Computed properties of Ta3Nb3C2N (P3)

Ta3Nb3C2N was built from TaNbN (P31m; itself made from Ta2N by substitution) by replacing 66.7% of the N by C in an ordered pattern.

We optimised the atoms and lattice with plane-wave r2SCAN in VASP, keeping the symmetry. For comparison we relaxed it with the machine-learned potential PET-MAD-S 1.6.

Computing times, on virtual CPUs of a shared server
Method | k-points | One run
r2SCAN (VASP) | 7×7×6 | not given
r2SCAN (GPAW) | 7×7×6 | 6.2 min on 6 CPUs
LAK (VASP) | 7×7×6 | not given
PET-MAD-S 1.6 | n/a | under 1 s on 1 CPU
One run is the wall time to compute the 9-atom cell from scratch, at fixed geometry with those k-points, plus any analysis of its bands, orbitals and charges, which differs between methods.

The density of states is a broadened average over interpolated bands, and can be 20% or more from the value at the Fermi level itself. The formation energy's elemental references include diamond-cubic C.

The crystal is trigonal, P3 (No. 143), with a = 5.378 Å, c = 4.937 Å. Its sites are C 1c (2/3, 1/3, 0.502), 1a (0, 0, 0.999); N 1b (1/3, 2/3, 0.504); Nb 3d (0.0019, 0.6635, 0.247); Ta 3d (0.0009, 0.3368, 0.751).

Property | Method and value
Formation energy (eV/atom) | r2SCAN gives −0.797, PET-MAD-S 1.6 gives −0.794
Volume per atom (Å³) | r2SCAN gives 13.74, PET-MAD-S 1.6 gives 13.75
Bulk modulus (GPa) | PET-MAD-S 1.6 gives 235
Density of states within 0.4 eV of E_F (states/eV per atom) | r2SCAN gives 0.34

It has no band gap in r2SCAN, and the states at the Fermi level are mainly Nb d and Ta d.

At 0 K, PET-MAD-S 1.6 finds no imaginary vibration in a supercell of 72 atoms. Its r2SCAN energy of mixing from TaNbN and TaNbC in the P31m structure is −14 meV/atom.